Relaxed structures: LiAu2

Biaxial strain was applied to LiAu2 in the (0001) plane. Positive strain is tensile. Indices refer to the conventional cell of the ordered crystal (P-3m1). On the cubic axes of the simpler crystal in which Li and Au aren't told apart, (0001) is of the type {111}. The atoms and the rest of the lattice relaxed, so that the only stress is the imposed one.

LiAu2 (P-3m1), +1.2% biaxial strain in the (0001) plane, relaxed in PBEsol:
{"group": "P-3m1", "cell": {"a": 2.858, "c": 6.792}, "sites": [["Au", "2d", "1/3", "2/3", 0.3129], ["Li", "1a", 0, 0, 0]]}

LiAu2 (P-3m1), +2.4% biaxial strain in the (0001) plane, relaxed in PBEsol:
{"group": "P-3m1", "cell": {"a": 2.892, "c": 6.728}, "sites": [["Au", "2d", "1/3", "2/3", 0.3138], ["Li", "1a", 0, 0, 0]]}

LiAu2 (P-3m1), +3.6% biaxial strain in the (0001) plane, relaxed in PBEsol:
{"group": "P-3m1", "cell": {"a": 2.926, "c": 6.671}, "sites": [["Au", "2d", "1/3", "2/3", 0.3149], ["Li", "1a", 0, 0, 0]]}

LiAu2 (P-3m1), +3.6% biaxial strain in the (0001) plane, other dimensions held, relaxed in PBEsol:
{"group": "P-3m1", "cell": {"a": 2.926, "c": 6.838}, "sites": [["Au", "2d", "1/3", "2/3", 0.3156], ["Li", "1a", 0, 0, 0]]}
